Relaxed structures from a DFT study of W on Cd's site in CdSe (P63mc)

They can include metastable forms and reference structures, such as a clean host or a free molecule. Learned potentials proposed many of the starting structures, and made any amorphous part.

A periodic cell (Cd23Se24W, charge +4), relaxed in r2SCAN+rVV10:
48
Lattice="8.6326 0 -7.0431 -4.3163 7.476 -7.0431 4.3163 7.476 7.0431" pbc="T T T"
Cd 2.019 8.623 -10.521
Se 4.302 4.974 -7.946
Se 2.163 8.715 -7.93
Se 6.473 8.759 -7.934
Cd 4.174 2.576 -6.964
Cd 2.165 6.232 -6.998
Cd 6.307 6.322 -7.011
Cd 4.308 9.977 -7.013
Cd 8.641 9.964 -6.995
Cd 0.147 10.08 -6.992
Cd 6.472 13.535 -7.009
Se 8.642 2.475 -4.695
Se 4.319 2.525 -4.358
Se -2.178 6.218 -4.35
Se 6.46 6.241 -4.425
Se 2.16 6.257 -4.365
Se 0.017 9.982 -4.406
Se 4.311 9.977 -4.396
Se 8.608 9.957 -4.36
Se 6.479 13.698 -4.42
Cd 0.024 4.963 -3.709
Cd 4.312 5.031 -3.528
Cd 8.598 5.136 -3.492
Cd -1.993 8.657 -3.478
Cd 2.177 8.742 -3.507
Cd 6.443 8.73 -3.516
Cd 0.045 12.445 -3.499
Cd 4.336 12.444 -3.504
Cd 8.606 12.44 -3.529
Se 4.322 5.003 -0.904
Se 8.605 4.981 -0.899
Se 2.13 8.708 -0.874
Se 6.496 8.69 -0.88
Se 0.007 12.451 -0.879
Se 4.343 12.481 -0.871
Se 1.911 1.386 -0.78
Se 0.003 4.708 -0.786
Se 11.024 8.866 -0.765
Cd 4.321 9.961 -0.065
W 0 2.497 0.001
Cd 6.47 6.231 0.047
Cd 2.31 6.305 0.09
Cd 2.163 13.525 0.088
Se 4.309 9.949 2.606
Se 2.182 6.185 2.694
Se 6.495 6.205 2.682
Cd 2.145 8.717 3.337
Cd 6.464 8.707 3.329

A periodic cell (Cd23Se24W, charge +2, atomic moments summing to 1.7 μB), relaxed in r2SCAN+rVV10:
48
Lattice="8.6326 0 -7.0431 -4.3163 7.476 -7.0431 4.3163 7.476 7.0431" pbc="T T T"
Cd 2.124 8.689 -10.571
Se 4.296 4.981 -7.925
Se 2.154 8.733 -7.941
Se 6.468 8.722 -7.942
Cd 4.285 2.535 -6.986
Cd 2.148 6.241 -7.02
Cd 6.409 6.243 -7.04
Cd 8.636 9.947 -7.018
Cd 4.315 9.975 -7.017
Cd 6.493 13.647 -7.034
Se 8.634 2.489 -4.625
Se 4.308 2.496 -4.355
Se -2.16 6.217 -4.353
Se 2.144 6.236 -4.376
Se 6.463 6.234 -4.418
Se 0.009 9.973 -4.409
Se 4.316 9.973 -4.386
Se 8.633 9.954 -4.374
Se 6.478 13.703 -4.413
Cd 0.012 4.95 -3.576
Cd 4.309 5.005 -3.529
Cd 8.614 5.044 -3.529
Cd -2.099 8.705 -3.527
Cd 2.164 8.727 -3.514
Cd 6.466 8.723 -3.518
Cd 0.021 12.449 -3.511
Cd 8.616 12.446 -3.521
Cd 4.322 12.462 -3.513
Se 4.327 4.995 -0.89
Se 8.635 4.99 -0.9
Se 2.145 8.687 -0.872
Se 6.514 8.712 -0.875
Se 0.008 12.44 -0.874
Se 4.304 12.489 -0.871
Se 1.978 1.344 -0.792
Se 0.009 4.783 -0.805
Se 10.956 8.825 -0.803
Cd 4.324 9.965 -0.061
W -0.005 2.496 -0.011
Cd 4.356 2.541 0.013
Cd 6.478 6.233 0.028
Cd 2.225 6.236 0.059
Cd 2.136 13.646 0.06
Se 4.318 9.959 2.6
Se 2.171 6.223 2.686
Se 6.478 6.23 2.671
Cd 2.174 8.74 3.467
Cd 6.447 8.721 3.476

A periodic cell (Cd23Se24W), relaxed in r2SCAN+rVV10:
48
Lattice="8.6326 0 -7.0431 -4.3163 7.476 -7.0431 4.3163 7.476 7.0431" pbc="T T T"
Cd 6.436 8.741 -10.612
Se 6.467 8.709 -7.956
Se 4.288 4.971 -7.933
Se 2.16 8.731 -7.948
Cd 6.443 6.217 -7.076
Cd 4.344 2.482 -7.017
Cd 2.145 6.244 -7.043
Cd -2.173 6.256 -7.014
Cd 4.321 9.964 -7.035
Se 8.629 2.525 -4.622
Se 4.315 2.487 -4.369
Se -2.143 6.221 -4.372
Se 2.152 6.228 -4.396
Se 6.469 6.235 -4.429
Se 0 9.965 -4.402
Se 4.318 9.976 -4.393
Se 8.635 9.965 -4.407
Se 6.479 13.72 -4.427
Cd 6.519 1.27 -3.554
Cd 8.626 4.995 -3.558
Cd 2.144 1.254 -3.505
Cd 0.013 4.955 -3.507
Cd 4.316 4.99 -3.526
Cd 2.156 8.719 -3.525
Cd 6.478 8.72 -3.535
Cd 0.024 12.448 -3.524
Cd 4.332 12.476 -3.531
Cd 8.623 12.464 -3.537
Se 4.324 4.976 -0.879
Se 8.643 4.979 -0.912
Se 2.15 8.678 -0.878
Se 6.509 8.71 -0.892
Se 10.918 8.794 -0.859
Se 0.017 12.448 -0.879
Se 4.287 12.485 -0.884
Se 2.001 1.341 -0.824
Se -0.005 4.82 -0.82
W -0.025 2.488 -0.057
Cd 4.326 9.957 -0.068
Cd 4.305 2.477 -0.011
Cd 2.164 6.191 0.022
Cd 6.478 6.222 -0.001
Cd 10.803 6.232 -0.032
Cd -0.003 9.949 -0.014
Se 6.483 6.24 2.645
Se 4.329 9.968 2.583
Se 2.175 6.24 2.671
Cd 2.179 8.754 3.495

A periodic cell (Cd23Se24W, atomic moments summing to 1.7 μB), relaxed in r2SCAN+rVV10:
48
Lattice="8.6326 0 -7.0431 -4.3163 7.476 -7.0431 4.3163 7.476 7.0431" pbc="T T T"
Cd 2.188 8.719 -10.583
Cd 6.438 8.747 -10.614
Se 6.447 8.75 -7.974
Se 4.302 4.962 -7.915
Se 2.156 8.727 -7.94
Cd 4.337 2.482 -6.998
Cd 2.158 6.238 -7.029
Cd 6.402 6.28 -7.048
Cd 8.614 9.947 -7.03
Cd 0.01 9.963 -7.045
Cd 4.305 9.984 -7.02
Se 8.607 2.549 -4.662
Se -2.154 6.229 -4.362
Se 2.142 6.229 -4.378
Se 6.468 6.24 -4.414
Se -0.012 9.965 -4.404
Se 4.311 9.969 -4.383
Se 8.642 9.955 -4.375
Se 6.484 13.71 -4.419
Se 4.323 2.494 -4.35
Cd 0.006 4.974 -3.487
Cd 4.317 5.004 -3.513
Cd 8.614 5.002 -3.528
Cd 2.15 8.721 -3.513
Cd 6.468 8.723 -3.505
Cd 0.022 12.445 -3.511
Cd 4.334 12.463 -3.518
Cd 8.622 12.456 -3.515
Se 4.284 4.974 -0.864
Se 8.628 4.998 -0.893
Se 2.129 8.682 -0.865
Se 6.512 8.703 -0.865
Se -0.004 12.443 -0.869
Se 4.328 12.453 -0.877
Se 2.055 1.23 -0.835
Se -0.041 4.871 -0.771
Se 10.977 8.821 -0.797
W 0.082 2.503 -0.089
Cd 6.454 6.213 0.011
Cd 10.795 6.221 -0.016
Cd 4.322 9.942 -0.047
Cd 2.164 13.62 0.042
Cd 2.17 6.229 0.076
Se 4.327 9.981 2.619
Se 2.168 6.247 2.714
Se 6.483 6.226 2.662
Cd 6.466 8.716 3.491
Cd 2.188 8.755 3.529

A periodic cell (Cd23Se24W, atomic moments summing to 3.1 μB), relaxed in r2SCAN+rVV10:
48
Lattice="8.6326 0 -7.0431 -4.3163 7.476 -7.0431 4.3163 7.476 7.0431" pbc="T T T"
Cd 4.316 4.999 -10.561
Se 2.187 8.717 -7.982
Se 6.466 8.723 -7.951
Se 4.304 4.981 -7.913
W 8.508 2.399 -7.144
Cd 6.473 6.226 -7.064
Cd 0.046 9.959 -7.054
Cd 6.459 13.655 -7.063
Cd 4.235 2.512 -7.002
Cd -2.145 6.234 -7.004
Cd 2.156 6.246 -7.033
Cd 4.315 9.957 -7.024
Cd 8.619 9.965 -7.048
Se 8.687 2.52 -4.633
Se 4.312 2.495 -4.36
Se -2.134 6.235 -4.352
Se 2.143 6.234 -4.377
Se 6.481 6.23 -4.416
Se 0.039 9.982 -4.407
Se 4.33 9.98 -4.386
Se 8.626 9.981 -4.396
Se 6.489 13.727 -4.42
Cd 6.536 1.286 -3.592
Cd -2.135 8.758 -3.551
Cd 0.008 4.974 -3.451
Cd 4.322 5.005 -3.519
Cd 8.636 4.976 -3.542
Cd 2.179 8.728 -3.5
Cd 6.48 8.713 -3.516
Cd 0.037 12.462 -3.507
Cd 4.342 12.476 -3.511
Cd 2.163 1.244 -3.442
Se 4.302 4.975 -0.873
Se 8.607 4.961 -0.899
Se 2.143 8.703 -0.856
Se 6.448 8.696 -0.873
Se 10.728 8.724 -0.876
Se 0.018 12.466 -0.862
Se 4.316 12.469 -0.866
Se 2.078 1.315 -0.758
Se 0.01 4.842 -0.759
Cd 2.161 6.217 0.039
Cd 6.459 6.209 0.02
Cd 4.306 9.969 -0.002
Se 2.181 6.23 2.682
Se 6.499 6.253 2.669
Se 4.343 9.976 2.658
Cd 2.161 8.738 3.472

A periodic cell (Cd23Se24W, charge -2), relaxed in r2SCAN+rVV10:
48
Lattice="8.6326 0 -7.0431 -4.3163 7.476 -7.0431 4.3163 7.476 7.0431" pbc="T T T"
Cd 6.403 8.801 -10.598
Cd 4.319 4.993 -10.537
Se 6.453 8.724 -7.95
Se 4.306 4.968 -7.893
Se 2.162 8.727 -7.947
Cd 6.484 6.23 -7.055
Cd -0.004 9.949 -7.052
Cd 4.334 2.468 -7.015
Cd -2.158 6.217 -7.004
Cd 2.147 6.237 -7.044
Cd 4.314 9.982 -7.019
Cd 8.606 9.955 -7.028
Se 8.601 2.484 -4.706
Se 4.312 2.502 -4.364
Se 2.153 6.235 -4.391
Se 6.493 6.228 -4.401
Se -2.158 6.263 -4.355
Se 0.001 9.972 -4.401
Se 4.319 9.969 -4.374
Se 8.647 9.973 -4.376
Se 6.487 13.71 -4.395
Cd 6.514 1.273 -3.554
Cd 2.152 1.246 -3.502
Cd 8.634 4.898 -3.539
Cd -0.006 4.995 -3.491
Cd 4.33 5.01 -3.513
Cd 2.152 8.725 -3.504
Cd 6.484 8.714 -3.513
Cd 0.006 12.457 -3.507
Cd 4.328 12.472 -3.515
Se 4.276 4.974 -0.864
Se 8.645 4.99 -0.886
Se 2.132 8.685 -0.861
Se 6.5 8.686 -0.866
Se 0.005 12.45 -0.862
Se 4.306 12.45 -0.871
Se 2.043 1.282 -0.83
Se 0.002 4.821 -0.825
Se 10.944 8.828 -0.814
W 0.034 2.483 -0.119
Cd 6.461 6.183 0.003
Cd 10.794 6.267 -0.011
Cd 4.319 9.939 -0.03
Cd 2.121 6.209 0.068
Se 4.335 9.99 2.619
Se 2.156 6.248 2.713
Se 6.479 6.232 2.654
Cd 2.188 8.754 3.561

A periodic cell (Cd23Se24W, charge -1, atomic moments summing to 0.9 μB), relaxed in r2SCAN+rVV10:
48
Lattice="8.6326 0 -7.0431 -4.3163 7.476 -7.0431 4.3163 7.476 7.0431" pbc="T T T"
Cd 4.307 4.986 -10.561
Cd 6.425 8.78 -10.607
Se 6.46 8.739 -7.964
Se 4.288 4.957 -7.915
Se 2.156 8.716 -7.95
Cd 6.413 6.26 -7.057
Cd 4.321 2.478 -7.01
Cd -2.148 6.2 -7
Cd 2.138 6.228 -7.037
Cd 0.022 9.957 -7.039
Cd 4.312 9.973 -7.033
Cd 8.619 9.962 -7.042
Se 8.6 2.473 -4.713
Se 4.304 2.493 -4.368
Se -2.154 6.244 -4.352
Se 2.147 6.228 -4.384
Se 6.484 6.215 -4.414
Se 0.006 9.965 -4.402
Se 4.319 9.963 -4.391
Se 8.645 9.964 -4.389
Se 6.486 13.716 -4.421
Cd 6.495 1.263 -3.555
Cd 8.633 4.933 -3.558
Cd -0.002 4.964 -3.527
Cd 4.321 4.999 -3.517
Cd 2.159 8.721 -3.506
Cd 6.481 8.71 -3.531
Cd 0.022 12.45 -3.516
Cd 4.34 12.461 -3.526
Se 4.287 4.967 -0.869
Se 8.636 4.981 -0.915
Se 2.138 8.679 -0.862
Se 6.514 8.686 -0.887
Se 4.308 12.445 -0.883
Se 0.007 12.461 -0.872
Se 2.041 1.284 -0.815
Se -0.028 4.889 -0.819
Se 10.962 8.838 -0.804
W 0.052 2.544 -0.131
Cd 6.467 6.196 0.002
Cd 10.789 6.245 -0.028
Cd 4.332 9.935 -0.05
Cd 2.161 6.217 0.067
Se 4.337 9.965 2.61
Se 2.165 6.246 2.708
Se 6.49 6.23 2.653
Cd 6.468 8.71 3.539
Cd 2.181 8.762 3.546

A periodic cell (Cd23Se24W, charge +1, atomic moments summing to 0.9 μB), relaxed in r2SCAN+rVV10:
48
Lattice="8.6326 0 -7.0431 -4.3163 7.476 -7.0431 4.3163 7.476 7.0431" pbc="T T T"
Cd 2.17 8.707 -10.574
Se 6.453 8.713 -7.953
Se 4.293 4.972 -7.918
Se 2.148 8.731 -7.932
Cd 6.435 6.227 -7.055
Cd 4.323 2.502 -6.991
Cd 2.149 6.242 -7.024
Cd 8.618 9.941 -7.028
Cd 4.309 9.975 -7.026
Cd 6.484 13.68 -7.044
Se 8.612 2.51 -4.599
Se -2.146 6.219 -4.351
Se 2.147 6.232 -4.381
Se 6.472 6.236 -4.417
Se 0.001 9.973 -4.41
Se 4.315 9.975 -4.387
Se 8.637 9.955 -4.381
Se 6.48 13.706 -4.412
Se 4.314 2.49 -4.347
Cd -2.147 8.726 -3.551
Cd 0.023 4.952 -3.515
Cd 4.317 5.001 -3.525
Cd 8.629 5.016 -3.54
Cd 2.158 8.723 -3.52
Cd 6.47 8.721 -3.515
Cd 0.021 12.449 -3.508
Cd 4.328 12.466 -3.513
Cd 8.621 12.451 -3.519
Se 4.325 4.994 -0.881
Se 8.635 4.993 -0.898
Se 2.134 8.683 -0.873
Se 6.511 8.717 -0.871
Se 0.001 12.44 -0.866
Se 4.297 12.486 -0.869
Se 2.02 1.311 -0.807
Se -0.001 4.814 -0.801
Se 10.935 8.808 -0.817
Cd 4.317 9.96 -0.061
W 0.013 2.482 -0.031
Cd 4.323 2.516 -0.005
Cd 2.197 6.219 0.047
Cd 6.476 6.235 0.025
Cd 2.136 13.676 0.05
Se 4.316 9.971 2.596
Se 2.176 6.237 2.682
Se 6.481 6.24 2.672
Cd 2.18 8.745 3.508
Cd 6.449 8.735 3.5

A periodic cell (Cd23Se24W, charge +1, atomic moments summing to 2.5 μB), relaxed in r2SCAN+rVV10:
48
Lattice="8.6326 0 -7.0431 -4.3163 7.476 -7.0431 4.3163 7.476 7.0431" pbc="T T T"
Se 2.152 8.729 -7.952
Se 6.443 8.764 -7.972
Se 4.296 4.977 -7.917
Cd 6.493 13.684 -7.06
Cd 4.318 2.512 -7.002
Cd 2.151 6.238 -7.025
Cd 6.389 6.3 -7.043
Cd 8.62 9.94 -7.02
Cd 4.299 9.991 -7.022
Se 8.626 2.532 -4.631
Se 4.316 2.504 -4.361
Se 2.138 6.237 -4.375
Se 6.461 6.247 -4.412
Se 0.005 9.969 -4.418
Se 4.317 9.973 -4.386
Se 8.644 9.952 -4.37
Se 6.488 13.712 -4.422
Se -2.154 6.226 -4.35
Cd -2.158 8.742 -3.567
Cd 6.472 1.236 -3.548
Cd 0.007 4.969 -3.504
Cd 4.312 5.014 -3.521
Cd 8.608 5.012 -3.534
Cd 2.16 8.729 -3.508
Cd 6.471 8.726 -3.504
Cd 0.018 12.446 -3.511
Cd 8.622 12.449 -3.518
Cd 4.336 12.466 -3.519
Se 4.289 4.979 -0.875
Se 8.633 5 -0.898
Se 2.139 8.685 -0.862
Se 6.518 8.701 -0.86
Se 0.002 12.429 -0.87
Se 4.333 12.447 -0.877
Se 2.056 1.194 -0.826
Se -0.068 4.892 -0.768
Se 10.955 8.818 -0.794
W 0.072 2.504 -0.072
Cd 4.325 2.498 -0.009
Cd 6.461 6.208 0.013
Cd 4.328 9.941 -0.04
Cd 2.171 6.227 0.067
Cd 2.165 13.59 0.057
Se 4.332 9.976 2.626
Se 2.166 6.238 2.703
Se 6.483 6.22 2.659
Cd 2.189 8.745 3.518
Cd 6.47 8.706 3.487

A periodic cell (Cd23Se24W, charge +3, atomic moments summing to 0.9 μB), relaxed in r2SCAN+rVV10:
48
Lattice="8.6326 0 -7.0431 -4.3163 7.476 -7.0431 4.3163 7.476 7.0431" pbc="T T T"
Cd 2.1 8.66 -10.557
Se 4.293 4.974 -7.936
Se 2.15 8.724 -7.94
Se 6.459 8.733 -7.936
Cd 4.233 2.554 -6.963
Cd 2.152 6.238 -7.01
Cd 6.362 6.268 -7.025
Cd 4.302 9.978 -7.02
Cd 8.627 9.952 -7.006
Cd 6.476 13.577 -7.017
Se 8.635 2.481 -4.66
Se 2.155 6.249 -4.374
Se 6.463 6.239 -4.419
Se 8.629 9.95 -4.367
Se 0.016 9.982 -4.423
Se 4.317 9.977 -4.395
Se 6.478 13.697 -4.417
Se 4.322 2.509 -4.343
Se -2.163 6.213 -4.346
Cd 0.032 4.954 -3.632
Cd 4.314 5.021 -3.528
Cd 8.614 5.087 -3.521
Cd -2.022 8.677 -3.497
Cd 2.173 8.737 -3.518
Cd 6.458 8.73 -3.519
Cd 0.032 12.449 -3.507
Cd 8.612 12.438 -3.527
Cd 4.332 12.452 -3.503
Se 4.327 5.005 -0.897
Se 8.613 4.989 -0.906
Se 2.128 8.701 -0.88
Se 6.507 8.705 -0.877
Se 0.001 12.443 -0.879
Se 4.318 12.484 -0.867
Se 1.941 1.345 -0.761
Se -0.025 4.744 -0.799
Se 10.992 8.864 -0.798
Cd 4.32 9.96 -0.065
W -0.001 2.499 -0.002
Cd 4.389 2.569 0.011
Cd 6.472 6.24 0.044
Cd 2.27 6.276 0.068
Cd 2.143 13.592 0.074
Se 4.314 9.955 2.602
Se 2.178 6.208 2.682
Se 6.489 6.223 2.685
Cd 2.168 8.726 3.432
Cd 6.459 8.724 3.403

A periodic cell (Cd47Se48W, charge +4), relaxed in r2SCAN+rVV10:
96
Lattice="0 0 14.0861 12.9489 7.476 0 0 14.9521 0" pbc="T T T"
Cd 6.479 6.242 0.026
Cd 4.314 9.971 -0.001
Cd 6.462 13.712 0.027
Cd 12.943 17.44 0.025
Cd 4.485 2.602 0.056
Cd 2.325 6.331 0.075
Cd 8.47 10.071 0.071
Cd 2.155 13.507 0.076
Cd 10.607 13.809 0.053
Cd 10.791 20.989 0.054
Se 12.946 9.967 2.327
Se 4.328 2.522 2.648
Se 6.479 6.237 2.648
Se 4.312 9.972 2.627
Se 6.462 13.712 2.648
Se 10.755 13.704 2.646
Se 8.633 17.444 2.621
Se 12.947 17.439 2.647
Se 10.807 21.161 2.646
Se 2.172 6.224 2.663
Se 8.626 9.998 2.66
Se 2.138 13.694 2.664
Cd 6.44 8.716 3.546
Cd 2.162 8.757 3.548
Cd 6.507 16.191 3.545
Cd 10.783 16.231 3.545
Cd 8.607 19.914 3.542
Cd 4.349 5.01 3.578
Cd 10.622 8.62 3.579
Cd 4.337 12.439 3.551
Cd 8.588 12.487 3.58
Cd 12.93 12.649 3.574
Cd 2.33 16.114 3.579
Cd 12.944 19.894 3.578
Se 2.151 1.252 6.167
Se 4.316 4.984 6.196
Se 8.635 4.985 6.166
Se 2.158 8.719 6.17
Se 6.472 8.726 6.17
Se 10.795 8.724 6.168
Se 12.945 12.45 6.162
Se 4.312 12.458 6.173
Se 8.63 12.463 6.199
Se 6.468 16.201 6.168
Se 10.788 16.192 6.168
Se 12.946 19.935 6.197
Cd 2.168 6.242 7.025
Cd 6.484 6.237 7.026
Cd 4.313 9.966 7.037
Cd 8.613 9.973 7.028
Cd 12.947 9.967 7.005
Cd 2.161 13.688 7.029
Cd 6.463 13.713 7.029
Cd 10.779 13.718 7.038
Cd 8.631 17.444 7.023
Cd 12.946 17.432 7.027
Cd 4.333 17.45 7.037
Cd 10.784 21.163 7.035
Se 4.33 2.498 9.705
Se 2.172 6.243 9.694
Se 6.486 6.237 9.665
Se 0 9.953 9.666
Se 4.313 9.966 9.679
Se 8.609 9.976 9.697
Se 12.945 9.963 9.673
Se 2.161 13.684 9.697
Se 6.461 13.714 9.667
Se 10.782 13.712 9.705
Se 8.631 17.441 9.666
Se 10.787 21.16 9.703
Cd 10.76 8.708 10.343
Cd 2.174 16.18 10.349
Cd 0.008 5.001 10.355
Cd 4.344 5.003 10.495
Cd 2.159 8.744 10.532
Cd 6.447 8.711 10.53
Cd 0.001 12.422 10.498
Cd 4.336 12.443 10.527
Cd 8.602 12.479 10.495
Cd 6.496 16.189 10.525
Cd 10.785 16.221 10.517
Cd 8.609 19.915 10.521
Se 8.623 12.462 13.15
Se 4.31 4.994 13.151
Se 8.616 5.002 13.175
Se 2.135 8.729 13.184
Se 6.484 8.714 13.182
Se 0.002 12.462 13.152
Se 4.323 12.478 13.18
Se 6.464 16.18 13.179
Se 10.806 16.205 13.172
Se 1.913 1.384 13.316
Se 11.033 8.867 13.301
Se 12.944 12.187 13.313
W 12.948 9.974 14.076
Cd 8.629 17.447 14.079

A periodic cell (Cd47Se48W, charge +4), relaxed in r2SCAN+rVV10:
96
Lattice="0 0 14.0861 12.9489 7.476 0 0 14.9521 0" pbc="T T T"
Cd 6.45 6.22 0.027
Cd -0.001 9.992 0.028
W 12.945 9.971 0.004
Cd 6.491 13.698 0.028
Cd 4.487 2.599 0.061
Cd 2.335 6.333 0.063
Cd 8.457 10.07 0.061
Cd 2.152 13.508 0.061
Cd 10.612 13.81 0.063
Cd 10.788 20.98 0.061
Se 12.944 9.97 2.339
Se 4.319 2.525 2.65
Se 6.474 6.235 2.648
Se 4.315 9.967 2.586
Se 6.465 13.711 2.65
Se 8.628 17.449 2.589
Se 2.189 6.223 2.651
Se 8.621 9.996 2.651
Se 2.133 13.686 2.65
Se 10.761 13.702 2.651
Se 12.948 17.439 2.65
Se 10.805 21.163 2.651
Cd 2.174 8.748 3.523
Cd 6.442 8.724 3.522
Cd 4.326 12.433 3.524
Cd 6.498 16.203 3.521
Cd 10.772 16.227 3.524
Cd 8.612 19.913 3.522
Cd 4.351 5.005 3.595
Cd 0 5.203 3.585
Cd 10.598 8.614 3.589
Cd 8.595 12.483 3.593
Cd 2.344 16.091 3.586
Cd 12.945 19.897 3.593
Se 2.151 1.251 6.176
Se 4.308 4.979 6.212
Se 2.163 8.713 6.155
Se 6.479 8.732 6.153
Se 10.795 8.724 6.176
Se 4.304 12.459 6.156
Se 8.64 12.457 6.211
Se 12.946 12.451 6.176
Se 6.463 16.209 6.153
Se 10.784 16.187 6.155
Se 8.642 19.938 6.152
Se 12.945 19.945 6.21
Cd 6.488 6.241 6.999
Cd 4.315 9.967 7.021
Cd 12.947 9.967 7.026
Cd 6.457 13.717 7
Cd 8.629 17.444 7.01
Cd 12.947 17.426 7
Cd 2.16 6.244 7.056
Cd 8.615 9.965 7.057
Cd 2.166 13.695 7.056
Cd 10.785 13.72 7.064
Cd 4.328 17.441 7.065
Cd 10.777 21.169 7.062
Se 6.483 6.236 9.648
Se 6.462 13.711 9.649
Se 12.946 17.432 9.649
Se 2.159 6.246 9.718
Se 4.315 9.965 9.668
Se 8.613 9.961 9.719
Se 12.947 9.967 9.69
Se 2.169 13.693 9.718
Se 10.783 13.725 9.725
Se 4.332 17.442 9.725
Se 8.628 17.445 9.662
Se 10.775 21.168 9.721
Cd 10.773 8.712 10.371
Cd 12.947 12.478 10.37
Cd 2.174 16.188 10.368
Cd 4.341 5.004 10.488
Cd 8.595 4.965 10.533
Cd 6.442 8.699 10.534
Cd 2.153 8.76 10.532
Cd 0 12.43 10.487
Cd 4.35 12.44 10.533
Cd 8.604 12.471 10.488
Cd 6.508 16.176 10.534
Cd 10.788 16.242 10.535
Se 4.31 4.985 13.142
Se 8.637 12.456 13.144
Se 12.944 19.945 13.143
Se 8.607 5.012 13.181
Se 2.128 8.728 13.18
Se 6.482 8.691 13.183
Se 4.333 12.486 13.182
Se 6.461 16.174 13.181
Se 10.819 16.211 13.183
Se 1.913 1.392 13.319
Se 0.001 4.706 13.32
Se 11.028 8.861 13.329
Cd 4.316 9.971 14.031
Cd 8.63 17.45 14.033

A periodic cell (Cd47Se48W, charge +2, atomic moments summing to 1.7 μB), relaxed in r2SCAN+rVV10:
96
Lattice="0 0 14.0861 12.9489 7.476 0 0 14.9521 0" pbc="T T T"
Cd 4.365 2.548 0.037
Cd 2.233 6.239 0.045
Cd 6.484 6.234 0.026
Cd 4.316 9.966 0.003
Cd 8.588 10.023 0.046
Cd 2.129 13.634 0.047
Cd 6.465 13.707 0.027
Cd 10.715 13.715 0.035
Cd 12.946 17.431 0.027
Cd 10.816 21.109 0.038
Se 0.001 2.491 2.423
Se 4.317 9.966 2.643
Se 8.632 17.443 2.639
Se 4.325 2.507 2.657
Se 2.175 6.226 2.664
Se 6.479 6.231 2.66
Se 0 9.961 2.661
Se 8.627 9.981 2.664
Se 2.147 13.691 2.665
Se 6.468 13.706 2.662
Se 10.771 13.704 2.656
Se 10.8 21.166 2.657
Cd 2.164 8.735 3.545
Cd 6.46 8.717 3.545
Cd 10.734 8.684 3.516
Cd 4.325 12.446 3.547
Cd 12.944 12.529 3.516
Cd 2.22 16.165 3.517
Cd 6.489 16.195 3.542
Cd 10.784 16.211 3.542
Cd 8.623 19.923 3.542
Cd 4.337 4.993 3.567
Cd 8.612 12.471 3.567
Cd 12.946 19.911 3.567
Se 2.15 1.25 6.142
Se -0.001 4.97 6.14
Se 10.8 8.724 6.141
Se 4.317 4.981 6.2
Se 2.162 8.713 6.182
Se 6.478 8.726 6.182
Se 4.308 12.456 6.184
Se 8.633 12.458 6.2
Se 6.468 16.202 6.179
Se 10.788 16.188 6.179
Se 8.64 19.935 6.179
Se 12.947 19.934 6.2
Cd 0 2.489 7.013
Cd 2.153 6.225 7.05
Cd 6.484 6.233 7.044
Cd 0 9.955 7.043
Cd 8.637 9.962 7.05
Cd 6.465 13.709 7.044
Cd 8.632 17.442 7.048
Cd 10.789 6.233 7.054
Cd 4.316 9.964 7.058
Cd 2.158 13.709 7.051
Cd 10.797 13.701 7.054
Cd 4.312 17.438 7.056
Se 0.001 2.488 9.667
Se 2.148 6.228 9.711
Se 6.48 6.231 9.689
Se 10.785 6.237 9.713
Se 0.001 9.958 9.689
Se 4.316 9.964 9.706
Se 8.636 9.955 9.71
Se 2.164 13.71 9.711
Se 6.468 13.705 9.689
Se 10.803 13.701 9.713
Se 4.31 17.432 9.715
Se 8.632 17.441 9.696
Cd 2.147 1.245 10.516
Cd 0.004 4.968 10.514
Cd 4.326 4.987 10.529
Cd 10.8 8.727 10.512
Cd 0 12.445 10.528
Cd 8.622 12.461 10.526
Cd 2.157 8.728 10.569
Cd 6.465 8.713 10.569
Cd 4.325 12.452 10.568
Cd 6.484 16.189 10.561
Cd 10.79 16.206 10.559
Cd 8.622 19.927 10.561
Se 4.329 4.991 13.182
Se 8.645 5.003 13.212
Se 2.146 8.695 13.219
Se 6.501 8.722 13.219
Se 0 12.442 13.182
Se 4.299 12.479 13.219
Se 8.618 12.462 13.181
Se 6.449 16.196 13.213
Se 10.801 16.173 13.211
Se 1.997 1.337 13.291
Se 0.002 4.795 13.29
Se 10.952 8.813 13.29
W -0.001 2.489 14.071
Cd 8.631 17.442 14.083
